Relaxed structures: Nb3WS8

In Nb3WS8, one Nb atom in 12 (site 3 of 3) was replaced by Sc or Ta. All runs used one cell of 48 atoms, in which the atoms and the lattice relaxed.

Nb3WS8 (Cm), relaxed in r2SCAN+rVV10:
{"group": "Cm", "cell": {"a": 5.704, "b": 3.294, "c": 24.5, "beta": 94.38}, "sites": [["Nb", "2a", 0.0007, 0.5, 0.5011], ["Nb", "2a", 0.2501, 0.5, 0.2504], ["Nb", "2a", 0.4996, 0.5, 0.9997], ["S", "2a", 0.1451, 0.5, 0.9352], ["S", "2a", 0.1462, 0, 0.4368], ["S", "2a", 0.1874, 0.5, 0.0638], ["S", "2a", 0.1885, 0, 0.5654], ["S", "2a", 0.3957, 0, 0.186], ["S", "2a", 0.3963, 0.5, 0.688], ["S", "2a", 0.437, 0.5, 0.8124], ["S", "2a", 0.4379, 0, 0.3145], ["W", "2a", 0.25, 0, 0.7502]]}

Sc substituting for Nb (site 3 of 3) in Nb3WS8 (Cm), 1 in 12, relaxed in rVV10:
48
Lattice="3.3446 5.7928 -0.0045 -6.689 -0.0001 0.0045 -3.3616 -1.9408 24.4213" pbc="T T T"
S -5.015 0.966 1.57
S -1.671 0.966 1.568
S -3.343 3.863 1.568
S 0.002 3.863 1.566
S -3.35 1.928 4.515
S -0.005 1.928 4.512
S -1.678 4.824 4.512
S 1.667 4.824 4.51
Nb -5.021 0.963 6.108
Nb -1.677 0.962 6.104
Nb -3.35 3.859 6.104
Nb -0.004 3.859 6.101
S -3.348 1.929 7.686
S -0.005 1.929 7.684
S -1.676 4.824 7.684
S 1.668 4.825 7.684
S -6.66 0.016 10.624
S -3.394 0.016 10.622
S -5.028 2.846 10.622
S -1.683 2.89 10.699
Sc -8.371 -0.971 12.235
Nb -5.026 -0.886 12.244
Nb -6.625 1.883 12.244
Nb -3.427 1.883 12.239
S -1.681 2.891 13.779
S -6.666 0.013 13.857
S -3.386 0.014 13.855
S -5.025 2.854 13.855
S -5.03 0.958 16.801
S -1.685 0.958 16.797
S -3.357 3.854 16.797
S -0.014 3.854 16.795
W -6.702 -0.007 18.341
W -3.356 -0.007 18.338
W -5.029 2.89 18.338
W -1.684 2.889 18.335
S -5.028 0.959 19.875
S -1.684 0.959 19.873
S -3.356 3.855 19.873
S -0.011 3.855 19.871
S -8.378 -0.975 22.82
S -5.034 -0.975 22.818
S -6.706 1.921 22.818
S -3.361 1.921 22.816
Nb -6.705 -1.94 24.411
Nb -3.361 -1.94 24.409
Nb -5.033 0.956 24.409
Nb -1.688 0.956 24.407

Ta substituting for Nb (site 3 of 3) in Nb3WS8 (Cm), 1 in 12, relaxed in rVV10:
48
Lattice="3.3324 5.7714 -0.0056 -6.6643 -0.0002 0.0056 -3.3537 -1.9363 24.4246" pbc="T T T"
S -4.995 0.963 1.579
S -1.663 0.963 1.576
S -3.329 3.849 1.576
S 0.003 3.849 1.574
S -3.339 1.92 4.519
S -0.006 1.92 4.516
S -1.673 4.806 4.516
S 1.66 4.806 4.513
Nb -5.004 0.958 6.115
Nb -1.672 0.959 6.111
Nb -3.338 3.844 6.111
Nb -0.006 3.844 6.109
S -3.337 1.921 7.7
S -0.005 1.921 7.697
S -1.671 4.807 7.697
S 1.662 4.807 7.694
S -1.68 2.878 10.611
S -6.677 -0.008 10.671
S -3.347 -0.008 10.669
S -5.012 2.876 10.669
Ta -8.343 -0.969 12.246
Nb -3.298 1.943 12.241
Nb -0.059 1.943 12.238
Nb -1.679 4.748 12.238
S -6.675 -0.006 13.818
S -3.346 -0.006 13.814
S -5.01 2.877 13.814
S -1.678 2.879 13.867
S -5.015 0.952 16.785
S -1.683 0.952 16.784
S -3.349 3.838 16.784
S -0.017 3.838 16.781
W -6.68 -0.009 18.331
W -3.348 -0.009 18.329
W -5.014 2.876 18.329
W -1.682 2.877 18.327
S -5.013 0.953 19.87
S -1.68 0.953 19.867
S -3.347 3.839 19.867
S -0.014 3.839 19.864
S -8.351 -0.974 22.824
S -5.019 -0.974 22.821
S -6.685 1.912 22.821
S -3.353 1.912 22.818
Nb -6.684 -1.935 24.419
Nb -3.352 -1.935 24.416
Nb -5.018 0.95 24.416
Nb -1.686 0.951 24.413

Ta substituting for Nb (site 3 of 3) in Nb3WS8 (Cm), 1 in 12, relaxed in r2SCAN+rVV10 (doubtful: the cells may differ in a second way, such as a distortion that only some of them made, so their differences needn't come from the stated change):
48
Lattice="3.2976 5.7092 -0.0033 -6.5931 -0.0013 0.0033 -3.3097 -1.9109 24.4306" pbc="T T T"
S -4.948 0.949 1.52
S -1.643 0.963 1.573
S -3.283 3.804 1.573
S -0.011 3.799 1.552
S -3.311 1.894 4.533
S 0.01 1.894 4.531
S -1.65 4.769 4.531
S 1.646 4.756 4.582
Nb -4.947 0.949 6.117
Nb -1.65 1.008 6.115
Nb -3.247 3.775 6.115
Nb -0.052 3.775 6.113
S 1.647 4.756 7.636
S -3.311 1.894 7.693
S 0.011 1.895 7.692
S -1.649 4.77 7.692
S -1.656 2.849 10.626
S -6.6 -0.005 10.698
S -3.307 -0.004 10.697
S -4.953 2.846 10.697
Ta -8.249 -0.957 12.246
Nb -3.245 1.932 12.244
Nb -0.066 1.932 12.242
Nb -1.655 4.684 12.242
S -6.598 -0.004 13.793
S -3.307 -0.003 13.791
S -4.952 2.846 13.791
S -1.655 2.85 13.858
S -4.955 0.945 16.811
S -1.658 0.945 16.811
S -3.306 3.799 16.811
S -0.009 3.8 16.809
W -6.602 -0.007 18.332
W -3.306 -0.006 18.331
W -4.953 2.848 18.331
W -1.657 2.849 18.33
S -4.953 0.946 19.848
S -1.657 0.946 19.847
S -3.305 3.8 19.847
S -0.007 3.801 19.845
S -4.955 -0.95 22.832
S -6.596 1.892 22.832
S -3.32 1.888 22.849
S -8.258 -0.962 22.887
Nb -4.974 0.934 24.421
Nb -1.644 0.992 24.42
Nb -3.258 3.788 24.42
Nb -0.062 3.769 24.418
